Relaxed structures: VPd2Au

In VPd2Au, every V atom was replaced by Nb, Ta or W. Each began in the structure of VPd2Au, and the atoms and the lattice relaxed within its symmetry.

VPd2Au (R-3m), relaxed in OFR2 (VASP):
{"group": "R-3m", "cell": {"a": 2.763, "c": 27.002}, "sites": [["Au", "3b", 0, 0, 0.5], ["Pd", "6c", 0, 0, 0.2566], ["V", "3a", 0, 0, 0]]}

NbPd2Au (R-3m), relaxed in r2SCAN (our DFT code):
{"group": "R-3m", "cell": {"a": 2.852, "c": 27.742}, "sites": [["Au", "3b", 0, 0, 0.5], ["Nb", "3a", 0, 0, 0], ["Pd", "6c", 0, 0, 0.2529]]}

NbPd2Au (R-3m), relaxed in PBEsol (our DFT code):
{"group": "R-3m", "cell": {"a": 2.828, "c": 27.477}, "sites": [["Au", "3b", 0, 0, 0.5], ["Nb", "3a", 0, 0, 0], ["Pd", "6c", 0, 0, 0.2525]]}

NbPd2Au (R-3m), relaxed in OFR2 (VASP):
{"group": "R-3m", "cell": {"a": 2.833, "c": 27.569}, "sites": [["Au", "3b", 0, 0, 0.5], ["Nb", "3a", 0, 0, 0], ["Pd", "6c", 0, 0, 0.2527]]}

TaPd2Au (R-3m), relaxed in PBEsol (our DFT code):
{"group": "R-3m", "cell": {"a": 2.844, "c": 27.277}, "sites": [["Au", "3b", 0, 0, 0.5], ["Pd", "6c", 0, 0, 0.2528], ["Ta", "3a", 0, 0, 0]]}

TaPd2Au (R-3m), relaxed in OFR2 (VASP):
{"group": "R-3m", "cell": {"a": 2.85, "c": 27.352}, "sites": [["Au", "3b", 0, 0, 0.5], ["Pd", "6c", 0, 0, 0.2529], ["Ta", "3a", 0, 0, 0]]}

WPd2Au (R-3m), relaxed in PBEsol (our DFT code):
{"group": "R-3m", "cell": {"a": 2.792, "c": 27.347}, "sites": [["Au", "3b", 0, 0, 0.5], ["Pd", "6c", 0, 0, 0.2535], ["W", "3a", 0, 0, 0]]}

WPd2Au (R-3m), relaxed in OFR2 (VASP):
{"group": "R-3m", "cell": {"a": 2.795, "c": 27.45}, "sites": [["Au", "3b", 0, 0, 0.5], ["Pd", "6c", 0, 0, 0.2536], ["W", "3a", 0, 0, 0]]}

WPd2Au (R-3m), relaxed in HSE06 (our DFT code):
{"group": "R-3m", "cell": {"a": 2.802, "c": 27.641}, "sites": [["Au", "3b", 0, 0, 0.5], ["Pd", "6c", 0, 0, 0.254], ["W", "3a", 0, 0, 0]]}

NbPd2Au (R-3m), held on the lattice of VPd2Au, relaxed in r2SCAN (our DFT code):
{"group": "R-3m", "cell": {"a": 2.78, "c": 27.156}, "sites": [["Au", "3b", 0, 0, 0.5], ["Nb", "3a", 0, 0, 0], ["Pd", "6c", 0, 0, 0.252]]}

NbPd2Au (R-3m), held on the lattice of VPd2Au, relaxed in PBEsol (our DFT code):
{"group": "R-3m", "cell": {"a": 2.76, "c": 26.879}, "sites": [["Au", "3b", 0, 0, 0.5], ["Nb", "3a", 0, 0, 0], ["Pd", "6c", 0, 0, 0.2518]]}

NbPd2Au (R-3m), held on the lattice of VPd2Au, relaxed in OFR2 (VASP):
{"group": "R-3m", "cell": {"a": 2.763, "c": 27.002}, "sites": [["Au", "3b", 0, 0, 0.5], ["Nb", "3a", 0, 0, 0], ["Pd", "6c", 0, 0, 0.2519]]}
